Computed properties of Be2CdZn3Te6 (P3m1)

Be2CdZn3Te6 was modelled from Mg2CdZn3Te6 (P3m1; itself made from ZnTe by substitution) by replacing Mg by Be.

How was it computed?
r2SCAN: meta-GGA DFT (our DFT code), gave the structure
HSE06: hybrid DFT (our DFT code), at the r2SCAN geometry
PBEsol: plane-wave DFT (our DFT code), relaxed for itself

Computing times, on virtual CPUs of a shared AMD EPYC server
Method | k-points | One run
r2SCAN (our DFT code) | 7×7×1 | 54 s on 1 CPU
PBEsol (our DFT code) | 7×7×1 | 28 s on 1 CPU
r2SCAN+D4 (our DFT code) | 7×7×1 | 28 s on 1 CPU
DD-r2SCANH (VASP) | 4×4×1 | not given
HSE06 (our DFT code) | 4×4×1 | 48 s on 2 CPUs
One run is the wall time to compute the 12-atom cell from scratch, at fixed geometry with those k-points, plus any analysis of its bands, orbitals and charges, which differs between methods. One run of DD-r2SCANH (VASP) leaves out the run for its permittivity. Semilocal runs correct the energies, forces and stresses of HSE06 (our DFT code) for a coarse k-mesh, and a single run's time leaves them out.

Spin-orbit coupling is left out of the properties listed below, though the crystal holds Te. The HSE06 k-mesh is coarse, which can put its gap about 0.05 eV off.

Where are the atoms?
The crystal is trigonal (P3m1). Its primitive cell in POSCAR format:
Be2CdZn3Te6
1.0
2.1306 -3.6903 0
2.1306 3.6903 0
0 0 21.0883
Be Zn Cd Te
2 3 1 6
Direct
0.3333 0.6667 0.4296
0.6667 0.3333 0.5807
0.6667 0.3333 0.0784
0 0 0.7409
0.3333 0.6667 0.9097
0 0 0.2551
0 0 0.1225
0.3333 0.6667 0.3142
0.6667 0.3333 0.4646
0 0 0.6157
0.3333 0.6667 0.7849
0.6667 0.3333 0.9536

What is known of its stability?
At 0 K, r2SCAN finds no imaginary vibration at the zone centre, though PBEsol finds a vibration that is very soft or unstable.

What does the calculation predict?
Band gap (eV): r2SCAN gives 1.83, HSE06 gives 2.23, PBEsol gives 1.31
Formation energy (eV/atom): r2SCAN gives −0.486, PBEsol gives −0.337
Volume per atom (Å³): r2SCAN gives 27.63, PBEsol gives 26.91
Mean static permittivity: r2SCAN gives 9.9
Bulk modulus (GPa): PBEsol gives 51
Harmonic-mean electron mass (m_e): r2SCAN gives 0.150, HSE06 gives 0.152, PBEsol gives 0.120

In r2SCAN the gap is direct; the valence edge is mainly Te p; the conduction edge is mainly Zn s and Te s.